Relaxed structures: TlInSe2

Films of TlInSe2 with (101) faces were cut to different thicknesses. Each has the bulk's composition, and bare surfaces. The in-plane lattice was held at the bulk's, and all atoms relaxed.

TlInSe2 (I4/mcm), relaxed in PBEsol (GPAW):
{"group": "I4/mcm", "cell": {"a": 7.967, "c": 6.797}, "sites": [["In", "4b", 0, 0.5, 0.25], ["Se", "8h", 0.1767, 0.3233, 0], ["Tl", "4a", 0, 0, 0.25]]}
